Ni6InSi6 (P6/mmm)

The starting structure is that of MgNi6Si6 (Cmmm), with Mg replaced by In.

VASP relaxed the atoms and the lattice in PBE, with PBE PAW potentials (Si, Ni_pv, In_d), a 520 eV cutoff, Gaussian smearing of 0.1 eV and 6×6×4 k-points along the computed cell's own vectors. The spins are collinear and spin–orbit coupling is left out, so no moment has an orbital part. An atom's moment is the part within a sphere round it, so the atoms' moments needn't add up to the cell's.

Computing times, on virtual CPUs of a shared Intel Xeon server
Method | k-points | Work | Runs | Total CPU time
PBE (VASP) | 6×6×4 | 1 cell of 13 atoms, relaxed | 5 | 1.7 h
A total includes any relaxation, mostly from another method's geometry, and further runs for band edges, spin states, other properties or references, whose cells and meshes can differ.

A machine-learned potential finds that the relaxed structure, once disturbed, distorts and gains about 12 meV per atom or more. The PBE formation energy is against the pure elements, each relaxed by the same method, and has no fitted corrections. In a test on known compounds, such values lay typically 0.05 eV per atom from measured enthalpies, and over 0.18 in one case of ten. It doesn't show whether the crystal is stable against other compounds.

The crystal is hexagonal, P6/mmm (No. 191), with a = 4.960 Å, c = 7.743 Å. These and the sites are of the conventional cell, and the computed one has 13 atoms.

Element | Site | Position | Spin moment in PBE (μB)
Si | 2e | 0, 0, 0.3470 | 0.00
Si | 2c | 1/3, 2/3, 0 | 0.00
Si | 2d | 1/3, 2/3, 1/2 | 0.00
Ni | 6i | 0, 1/2, 0.2564 | 0.00
In | 1a | 0, 0, 0 | 0.00

Net spin moment of the 13-atom cell: PBE gives 0.00 μB
Formation energy: PBE gives −0.264 eV/atom
Volume: PBE gives 12.69 Å³ per atom

In PBE the state given has no atom with a moment of 0.1 μB or more, and no gap or one of under 0.1 eV. Its spins started with sizes of 1.5 μB on Ni. The crystal was first relaxed from a start with parallel spins, and two other patterns of signs were then tried at that geometry. Both ended with much the same moments as the first. An order that wasn't tried may lie lower. The relaxation kept the symmetry of the atoms and their starting spins. Any distortions of under 0.02 Å were then averaged out. The crystal started in the space group Cmmm and ended in P6/mmm.